Computed properties of Ba3CaH8 (Pm-3m)

Ba3CaH8 was derived from CaF2 (Fm-3m) by replacing 75% of the Ca by Ba in an ordered pattern, then replacing F by H.

Method
PBE: plane-wave DFT (Quantum ESPRESSO), gave the structure
HSE06@PBE: hybrid DFT (GPAW), at the PBE geometry
PET-MAD-S 1.6+D3(BJ): machine-learned potential, relaxed for itself
LDA: all-electron DFT (Elk), at the PBE geometry

Computing times, on virtual CPUs of a shared server
Method | k-points | One run
PBE (Quantum ESPRESSO) | 4×4×4 | 2.5 min on 1 CPU
LDA (Elk) | 4×4×4 | not given
HSE06@PBE (GPAW) | 2×2×2 | not given
PET-MAD-S 1.6+D3(BJ) | n/a | under 1 s on 1 CPU
One run is the wall time to compute the 12-atom cell from scratch, at fixed geometry with those k-points, plus any analysis of its bands, orbitals and charges, which differs between methods.

Structure
Cubic, Pm-3m (No. 221), with a = 6.118 Å
H 8g (0.236, 0.236, 0.236)
Ba 3c (0, 1/2, 1/2)
Ca 1a (0, 0, 0)

Ba has 8 H at 2.70 Å; Ca has 8 H at 2.50 Å.

Properties
Property | Method and value
Band gap (eV) | PBE gives 0.58, HSE06@PBE gives 1.36, LDA gives 0.17
Formation energy (eV/atom) | PBE gives −0.472, PET-MAD-S 1.6+D3(BJ) gives −0.619
Volume per atom (Å³) | PBE gives 19.08, PET-MAD-S 1.6+D3(BJ) gives 18.36
Bulk modulus (GPa) | PET-MAD-S 1.6+D3(BJ) gives 30
Shear modulus (GPa) | PET-MAD-S 1.6+D3(BJ) gives 27
Debye temperature from elasticity (K) | PET-MAD-S 1.6+D3(BJ) gives 346
Highest TO phonon at Γ (cm⁻¹) | PBE gives 961, PET-MAD-S 1.6+D3(BJ) gives 1039

In PBE the gap is direct; the valence edge is mainly H s; the conduction edge is mainly Ba d.

Stability
At 0 K, PBE finds it unstable, with imaginary vibration at the zone centre (down to 130i cm⁻¹).